Relaxed structures: YAgSe2

In YAgSe2, every Se atom was replaced by S or Te. Each began in the structure of YAgSe2, and the atoms and the lattice relaxed within its symmetry.

YAgSe2 (P-421m), relaxed in LDA (VASP):
{"group": "P-42_1m", "cell": {"a": 6.54, "c": 4.26}, "sites": [["Ag", "2a", 0, 0, 0], ["Se", "4e", 0.2031, 0.7031, 0.292], ["Y", "2c", 0, 0.5, 0.8067]]}

YAgSe2 (P-421m), relaxed in r2SCAN+D3(BJ) (our DFT code):
{"group": "P-42_1m", "cell": {"a": 6.738, "c": 4.246}, "sites": [["Ag", "2a", 0, 0, 0], ["Se", "4e", 0.2022, 0.7022, 0.2801], ["Y", "2c", 0, 0.5, 0.7878]]}

YAgSe2 (P-421m), relaxed in SCAN+rVV10 (VASP):
{"group": "P-42_1m", "cell": {"a": 6.716, "c": 4.278}, "sites": [["Ag", "2a", 0, 0, 0], ["Se", "4e", 0.2021, 0.7021, 0.28], ["Y", "2c", 0, 0.5, 0.7893]]}

YAgS2 (P-421m), relaxed in LDA (VASP):
{"group": "P-42_1m", "cell": {"a": 6.342, "c": 4.059}, "sites": [["Ag", "2a", 0, 0, 0], ["S", "4e", 0.2015, 0.7015, 0.2762], ["Y", "2c", 0, 0.5, 0.7841]]}

YAgS2 (P-421m), relaxed in r2SCAN+D3(BJ) (our DFT code):
{"group": "P-42_1m", "cell": {"a": 6.509, "c": 4.061}, "sites": [["Ag", "2a", 0, 0, 0], ["S", "4e", 0.201, 0.701, 0.269], ["Y", "2c", 0, 0.5, 0.7713]]}

YAgS2 (P-421m), relaxed in SCAN+rVV10 (VASP):
{"group": "P-42_1m", "cell": {"a": 6.501, "c": 4.088}, "sites": [["Ag", "2a", 0, 0, 0], ["S", "4e", 0.2, 0.7, 0.2652], ["Y", "2c", 0, 0.5, 0.7675]]}

YAgTe2 (P-421m), relaxed in r2SCAN+D3(BJ) (our DFT code):
{"group": "P-42_1m", "cell": {"a": 7.107, "c": 4.632}, "sites": [["Ag", "2a", 0, 0, 0], ["Te", "4e", 0.2024, 0.7024, 0.2867], ["Y", "2c", 0, 0.5, 0.7995]]}

YAgTe2 (P-421m), relaxed in SCAN+rVV10 (VASP):
{"group": "P-42_1m", "cell": {"a": 7.065, "c": 4.683}, "sites": [["Ag", "2a", 0, 0, 0], ["Te", "4e", 0.2017, 0.7017, 0.2851], ["Y", "2c", 0, 0.5, 0.7999]]}

YAgS2 (P-421m), held on the lattice of YAgSe2, relaxed in r2SCAN (our DFT code):
{"group": "P-42_1m", "cell": {"a": 6.781, "c": 4.281}, "sites": [["Ag", "2a", 0, 0, 0], ["S", "4e", 0.197, 0.697, 0.2444], ["Y", "2c", 0, 0.5, 0.7517]]}

YAgS2 (P-421m), held on the lattice of YAgSe2, relaxed in PBEsol (our DFT code):
{"group": "P-42_1m", "cell": {"a": 6.621, "c": 4.28}, "sites": [["Ag", "2a", 0, 0, 0], ["S", "4e", 0.1979, 0.6979, 0.2491], ["Y", "2c", 0, 0.5, 0.7611]]}

YAgS2 (P-421m), held on the lattice of YAgSe2, relaxed in r2SCAN+D3(BJ) (our DFT code):
{"group": "P-42_1m", "cell": {"a": 6.738, "c": 4.246}, "sites": [["Ag", "2a", 0, 0, 0], ["S", "4e", 0.1976, 0.6976, 0.2477], ["Y", "2c", 0, 0.5, 0.7532]]}

YAgS2 (P-421m), held on the lattice of YAgSe2, relaxed in SCAN+rVV10 (VASP):
{"group": "P-42_1m", "cell": {"a": 6.717, "c": 4.278}, "sites": [["Ag", "2a", 0, 0, 0], ["S", "4e", 0.1979, 0.6979, 0.2486], ["Y", "2c", 0, 0.5, 0.7561]]}
